Relaxed structures: LuAu2In

The amount of Al in LuAu2In was varied, by putting it in place of one In atom in cells of 32 and 16 atoms. In each cell the atoms and the lattice relaxed.

LuAu2In (Fm-3m), relaxed in WC (GPAW):
{"group": "Fm-3m", "cell": {"a": 6.826}, "sites": [["Au", "8c", 0.25, 0.25, 0.25], ["In", "4a", 0, 0, 0], ["Lu", "4b", 0, 0, 0.5]]}

Al substituting for In in LuAu2In (Fm-3m), 25% Al, relaxed in WC (GPAW):
{"group": "Pm-3m", "cell": {"a": 6.789}, "sites": [["Al", "1a", 0, 0, 0], ["Au", "8g", 0.2418, 0.2418, 0.2418], ["In", "3c", 0, 0.5, 0.5], ["Lu", "1b", 0.5, 0.5, 0.5], ["Lu", "3d", 0, 0, 0.5]]}
